Relaxed structures: Ca2IrNiO6

In Ca2IrNiO6, one Ir atom in 4 was replaced by Ru, Pd or Pt. All runs used one cell of 40 atoms, in which the atoms and the lattice relaxed.

Ca2IrNiO6 (C2/m), spin-polarized, relaxed in PBEsol (doubtful):
{"group": "C2/m", "cell": {"a": 9.223, "b": 5.308, "c": 5.437, "beta": 125.56}, "sites": [["Ca", "4i", 0.2495, 0.5, 0.2625], ["Ir", "2d", 0, 0.5, 0.5], ["Ni", "2a", 0, 0, 0], ["O", "4i", 0.2484, 0, 0.1477], ["O", "8j", 0.0581, 0.2469, 0.3092]]}

Ru substituting for Ir in Ca2IrNiO6 (C2/m), 1 in 4, spin-polarized, relaxed in PBEsol (doubtful):
{"group": "C2/m", "cell": {"a": 10.854, "b": 10.62, "c": 9.224, "beta": 125.6}, "sites": [["Ca", "4i", 0.1186, 0, 0.2533], ["Ca", "4i", 0.1224, 0.5, 0.2524], ["Ca", "8j", 0.117, 0.2485, 0.7485], ["Ir", "2d", 0, 0.5, 0.5], ["Ir", "4g", 0, 0.2502, 0], ["Ni", "4f", 0.25, 0.25, 0.5], ["Ni", "4i", 0.2496, 0.5, 0.9992], ["O", "4i", 0.1721, 0, 0.7516], ["O", "4i", 0.1766, 0.5, 0.7508], ["O", "8j", 0.0945, 0.3768, 0.9406], ["O", "8j", 0.095, 0.1237, 0.9414], ["O", "8j", 0.0957, 0.3739, 0.4421], ["O", "8j", 0.0986, 0.1261, 0.4473], ["O", "8j", 0.1764, 0.2505, 0.2513], ["Ru", "2c", 0, 0, 0.5]]}

Pd substituting for Ir in Ca2IrNiO6 (C2/m), 1 in 4, spin-polarized, relaxed in PBEsol (doubtful):
{"group": "C2/m", "cell": {"a": 10.857, "b": 10.603, "c": 9.265, "beta": 125.72}, "sites": [["Ca", "4i", 0.1139, 0, 0.2468], ["Ca", "4i", 0.132, 0.5, 0.265], ["Ca", "8j", 0.1158, 0.2407, 0.747], ["Ir", "2d", 0, 0.5, 0.5], ["Ir", "4g", 0, 0.2537, 0], ["Ni", "4f", 0.25, 0.25, 0.5], ["Ni", "4i", 0.2452, 0.5, 0.992], ["O", "4i", 0.1754, 0.5, 0.7476], ["O", "4i", 0.1776, 0, 0.7636], ["O", "8j", 0.0917, 0.3775, 0.9348], ["O", "8j", 0.0935, 0.3719, 0.4433], ["O", "8j", 0.0976, 0.1251, 0.9488], ["O", "8j", 0.104, 0.1257, 0.4426], ["O", "8j", 0.1759, 0.2551, 0.251], ["Pd", "2c", 0, 0, 0.5]]}

Pt substituting for Ir in Ca2IrNiO6 (C2/m), 1 in 4, spin-polarized, relaxed in PBEsol (doubtful):
{"group": "C2/m", "cell": {"a": 10.877, "b": 10.597, "c": 9.266, "beta": 125.78}, "sites": [["Ca", "4i", 0.1152, 0, 0.2441], ["Ca", "4i", 0.1267, 0.5, 0.261], ["Ca", "8j", 0.1176, 0.2442, 0.7498], ["Ir", "2d", 0, 0.5, 0.5], ["Ir", "4g", 0, 0.2534, 0], ["Ni", "4f", 0.25, 0.25, 0.5], ["Ni", "4i", 0.2468, 0.5, 0.9944], ["O", "4i", 0.1753, 0.5, 0.7497], ["O", "4i", 0.1785, 0, 0.7588], ["O", "8j", 0.0931, 0.3774, 0.9367], ["O", "8j", 0.094, 0.3719, 0.4437], ["O", "8j", 0.0975, 0.1247, 0.948], ["O", "8j", 0.1003, 0.1252, 0.4375], ["O", "8j", 0.1765, 0.2556, 0.2518], ["Pt", "2c", 0, 0, 0.5]]}
